MgCd2HgS2Se2 (Pm)

MgCd2HgS2Se2 was derived from Cd3HgS2Se2 (Pmm2; itself made from CdS by substitution) by replacing 33.3% of the Cd by Mg in an ordered pattern.

We optimised the atoms and lattice with plane-wave HSE06 in our DFT code, keeping the symmetry. For comparison we relaxed it with r2SCAN (our DFT code) and the hybrid HSEsol+SOC (our DFT code).

Computing times, on virtual CPUs of a shared AMD EPYC server
Method | k-points | One run
HSE06 (our DFT code) | 7×3×5 | 73 s on 4 CPUs
r2SCAN (our DFT code) | 7×3×5 | 1.7 min on 1 CPU
r2SCAN+D4 (our DFT code) | 7×3×5 | 99 s on 1 CPU
mBEEF (VASP) | 7×3×5 | not given
HSEsol+SOC (our DFT code) | 4×2×3 | 3 min on 4 CPUs
One run is the wall time to compute the 8-atom cell from scratch, at fixed geometry with those k-points, plus any analysis of its bands, orbitals and charges, which differs between methods. Semilocal runs correct the energies, forces and stresses of HSEsol+SOC (our DFT code) for a coarse k-mesh, and a single run's time leaves them out.

The formation energy's elemental references include the S8 molecule. HSEsol is HSE06's screened hybrid on PBEsol in place of PBE.

Property | HSE06 | r2SCAN | HSEsol+SOC
Band gap (eV) | 1.62 | 1.14 | 1.55
Formation energy (eV/atom) | −0.822 | −0.838 | n/a
Volume per atom (Å³) | 26.58 | 26.53 | 25.66
Harmonic-mean electron mass (m_e) | n/a | 0.135 | 0.141
Harmonic-mean hole mass (m_e) | n/a | n/a | 0.32

In HSE06 the gap is direct. BLYP in the program VASP disagrees on the band gap, giving 0.51 eV. Local-orbital PBEsol in the program GPAW disagrees on the band gap, giving 0.61 eV.

At 0 K, HSE06 finds no imaginary vibration at the zone centre.

data_MgCd2HgS2Se2
_symmetry_space_group_name_H-M 'Pm'
_symmetry_Int_Tables_number 6
_cell_length_a 5.949
_cell_length_b 4.227
_cell_length_c 8.456
_cell_angle_alpha 90
_cell_angle_beta 90.01
_cell_angle_gamma 90
loop_
_atom_site_label
_atom_site_fract_x
_atom_site_fract_y
_atom_site_fract_z
S1 0.7334 0 0.748
S2 0.7512 0 0.251
Se1 0.2576 0.5 0.9934
Se2 0.2552 0.5 0.5077
Mg1 0.5167 0.5 0.7498
Cd1 0.9892 0 0.503
Cd2 0.509 0.5 0.2511
Hg1 0.9878 0 0.9961